Relaxed structures: Nb6MnAl

One point defect at a time was put into Nb6MnAl: Mn-on-Al antisite; Mn vacancy; Al-on-Nb antisite. The perfect cell has 32 atoms. Its lattice was held, and the atoms relaxed.

Nb6MnAl (Pm-3), relaxed in PBEsol:
{"group": "Pm-3", "cell": {"a": 5.081}, "sites": [["Al", "1b", 0.5, 0.5, 0.5], ["Mn", "1a", 0, 0, 0], ["Nb", "6g", 0, 0.2427, 0.5]]}

A neutral Mn-on-Al antisite in Nb6MnAl (Pm-3), 32-atom cell, relaxed in PBEsol:
{"group": "Im-3", "cell": {"a": 10.163}, "sites": [["Al", "6b", 0, 0, 0.5], ["Mn", "2a", 0, 0, 0], ["Mn", "8c", 0.25, 0.25, 0.25], ["Nb", "24g", 0, 0.2463, 0.1271], ["Nb", "24g", 0, 0.2496, 0.3719]]}

A neutral Mn vacancy in Nb6MnAl (Pm-3), 32-atom cell, relaxed in PBEsol:
{"group": "Im-3", "cell": {"a": 10.163}, "sites": [["Al", "8c", 0.25, 0.25, 0.25], ["Mn", "6b", 0, 0, 0.5], ["Nb", "24g", 0, 0.1215, 0.256], ["Nb", "24g", 0, 0.3776, 0.252]]}

A neutral Al-on-Nb antisite in Nb6MnAl (Pm-3), 32-atom cell, spin-polarized, relaxed in PBEsol:
{"group": "Imm2", "cell": {"a": 10.163, "b": 10.163, "c": 10.163}, "sites": [["Al", "2a", 0, 0, 0.8753], ["Al", "4d", 0, 0.25, 0.0028], ["Al", "4d", 0, 0.251, 0.4989], ["Mn", "4c", 0.246, 0, 0.7489], ["Mn", "4c", 0.2496, 0.5, 0.7516], ["Nb", "2a", 0, 0, 0.1345], ["Nb", "2a", 0, 0, 0.3716], ["Nb", "2a", 0, 0, 0.6227], ["Nb", "2b", 0, 0.5, 0.1286], ["Nb", "2b", 0, 0.5, 0.3713], ["Nb", "2b", 0, 0.5, 0.6294], ["Nb", "2b", 0, 0.5, 0.8718], ["Nb", "8e", 0.1276, 0.2473, 0.7487], ["Nb", "8e", 0.1297, 0.2504, 0.2501], ["Nb", "8e", 0.248, 0.1209, 0.0002], ["Nb", "8e", 0.2491, 0.3779, 0.9987]]}
